Monoclinic HfZr2SiO8 from first principles

HfZr2SiO8 was derived from HfZr2TiO8 (Cm; itself made from TiO2 by substitution) by replacing Ti by Si.

How was it computed?
We optimised the atoms and lattice with plane-wave r2SCAN in VASP, keeping the symmetry. For comparison we relaxed it with PBEsol (VASP) and the machine-learned potential SevenNet-0.

Computing times, on virtual CPUs of a shared server
Method | k-points | One run
r2SCAN (VASP) | 9×9×4 | not given
r2SCAN (GPAW) | 9×9×4 | 13 min on 8 CPUs
PBEsol (VASP) | 9×9×4 | not given
SCAN (VASP) | 9×9×4 | not given
SevenNet-0 | n/a | under 1 s on 1 CPU
One run is the wall time to compute the 12-atom cell from scratch, at fixed geometry with those k-points, plus any analysis of its bands, orbitals and charges, which differs between methods.

A machine-learned potential finds that this structure, once disturbed, distorts and gains at least 18 meV per atom.

What does the calculation predict?
Property | Method and value
Band gap (eV) | r2SCAN gives 4.04, PBEsol gives 3.56
Formation energy (eV/atom) | r2SCAN gives −3.461, PBEsol gives −3.269, SevenNet-0 gives −3.128
Volume per atom (Å³) | r2SCAN gives 12.79, PBEsol gives 12.71, SevenNet-0 gives 13.27
Harmonic-mean electron mass (m_e) | PBEsol gives 0.943

In r2SCAN the gap is indirect; the valence edge is mainly O p; the conduction edge is mainly Zr d.

What is known of its stability?
At 0 K, SevenNet-0 finds it unstable, with imaginary vibration at the zone centre (down to 346i cm⁻¹).

Where are the atoms?
The crystal is monoclinic, Cm (No. 8), with a = 10.946 Å, b = 3.922 Å, c = 7.648 Å, β = 110.8°. Its sites are O 2a (0.0531, 0, 0.768), 2a (0.8083, 0, 0.919), 2a (0.4670, 0, 0.975), 2a (0.2216, 0, 0.592), 2a (0.0632, 0, 0.290), 2a (0.7715, 0, 0.387), 2a (0.4124, 0, 0.454), 2a (0.2159, 0, 0.130); Si 2a (0.2389, 0, 0.373); Zr 2a (0.2590, 0, 0.870), 2a (0.9762, 0, 0.485); Hf 2a (0.0127, 0, 0.008).